Computed properties of Ta4Al3GaB4 (Cm)

Ta4Al3GaB4 was modelled from TaAlB (Cmcm) by replacing 25% of the Al by Ga in an ordered pattern.

How was it computed?
Structure relaxed by r2SCAN in our DFT code. Relaxed separately: PBEsol (our DFT code) and the machine-learned potential MACE-MPA-0.

Computing times, on virtual CPUs of a shared AMD EPYC server
Method | k-points | One run
r2SCAN (our DFT code) | 7×7×4 | 87 s on 1 CPU
PBEsol (our DFT code) | 7×7×4 | 43 s on 1 CPU
SCAN (VASP) | 7×7×4 | not given
MACE-MPA-0 | n/a | under 1 s on 1 CPU
One run is the wall time to compute the 12-atom cell from scratch, at fixed geometry with those k-points, plus any analysis of its bands, orbitals and charges, which differs between methods.

The density of states is a broadened average over interpolated bands, and can be 20% or more from the value at the Fermi level itself.

Where are the atoms?
Monoclinic, Cm (No. 8), with a = 6.660 Å, b = 6.175 Å, c = 7.448 Å, β = 102.9°
B 2a (0.361, 0, 0.942), 2a (0.859, 0, 0.937), 4b (0.390, 0.250, 0.062)
Ga 2a (0.273, 0, 0.594)
Al 2a (0.775, 0, 0.597), 4b (0.476, 0.249, 0.404)
Ta 2a (0.168, 0, 0.177), 2a (0.671, 0, 0.179), 4b (0.081, 0.250, 0.822)

What is known of its stability?
At 0 K, r2SCAN finds no imaginary vibration at the zone centre.

What does the calculation predict?
Property | r2SCAN | PBEsol | MACE-MPA-0
Formation energy (eV/atom) | −0.521 | −0.518 | −0.496
Volume per atom (Å³) | 12.44 | 12.35 | 12.61
Bulk modulus (GPa) | n/a | 202 | 213
Density of states within 0.4 eV of E_F (states/eV per atom) | 0.32 | 0.36 | n/a
Shear modulus (GPa) | n/a | 129 | 111
Debye temperature from elasticity (K) | n/a | 505 | 474

It has no band gap in r2SCAN, and the states at the Fermi level are mainly Ta d.